Relaxed structures: Mg3ZnS4

One point defect at a time was put into Mg3ZnS4: S vacancy (next to 4 Mg and 2 Zn); Mg vacancy (site 2 of 2); Zn vacancy. The perfect cell has 32 atoms. Its lattice was held, and the atoms relaxed.

A neutral S vacancy (next to 4 Mg and 2 Zn) in Mg3ZnS4 (Cmmm), 32-atom cell, relaxed in PBEsol (VASP):
{"group": "Fmm2", "cell": {"a": 7.269, "b": 20.592, "c": 14.526}, "sites": [["Mg", "8b", 0.25, 0.25, 0.0023], ["Mg", "8c", 0, 0.1194, 0.6263], ["Mg", "8c", 0, 0.124, 0.3788], ["Mg", "8c", 0, 0.125, 0.1275], ["Mg", "8c", 0, 0.1301, 0.8773], ["Mg", "8d", 0.236, 0, 0.2445], ["S", "4a", 0, 0, 0.1207], ["S", "4a", 0, 0, 0.3794], ["S", "4a", 0, 0, 0.6439], ["S", "8c", 0, 0.2482, 0.3755], ["S", "8c", 0, 0.2485, 0.6298], ["S", "16e", 0.2467, 0.1213, 0.0012], ["S", "16e", 0.249, 0.1268, 0.7544], ["Zn", "8b", 0.25, 0.25, 0.2519], ["Zn", "8d", 0.176, 0, 0.9638]]}

A neutral Mg vacancy (site 2 of 2) in Mg3ZnS4 (Cmmm), 32-atom cell, relaxed in PBEsol (VASP):
{"group": "C2/m", "cell": {"a": 14.526, "b": 7.269, "c": 12.6, "beta": 125.2}, "sites": [["Mg", "2a", 0, 0, 0], ["Mg", "2c", 0, 0, 0.5], ["Mg", "2d", 0, 0.5, 0.5], ["Mg", "4i", 0.2471, 0.5, 0.0003], ["Mg", "4i", 0.2494, 0.5, 0.4992], ["Mg", "8j", 0.2468, 0.2552, 0.2474], ["S", "4i", 0.1191, 0, 0.7492], ["S", "4i", 0.1206, 0, 0.2507], ["S", "4i", 0.1211, 0.5, 0.7497], ["S", "4i", 0.1219, 0.5, 0.2553], ["S", "8j", 0.1254, 0.2497, 0.5021], ["S", "8j", 0.1266, 0.2448, 0.0003], ["Zn", "8j", 0.0025, 0.2561, 0.7613]]}

A neutral Zn vacancy in Mg3ZnS4 (Cmmm), 32-atom cell, spin-polarized, relaxed in PBEsol (VASP):
{"group": "Fmmm", "cell": {"a": 7.269, "b": 14.526, "c": 20.592}, "sites": [["Mg", "8h", 0, 0.2457, 0], ["Mg", "8i", 0, 0, 0.2497], ["Mg", "32p", 0.2465, 0.1233, 0.1235], ["S", "8i", 0, 0, 0.1288], ["S", "8i", 0, 0, 0.3741], ["S", "16k", 0.25, 0.1296, 0.25], ["S", "16m", 0, 0.2496, 0.3729], ["S", "16o", 0.2377, 0.125, 0.5], ["Zn", "4b", 0, 0, 0.5], ["Zn", "8c", 0, 0.25, 0.25]]}
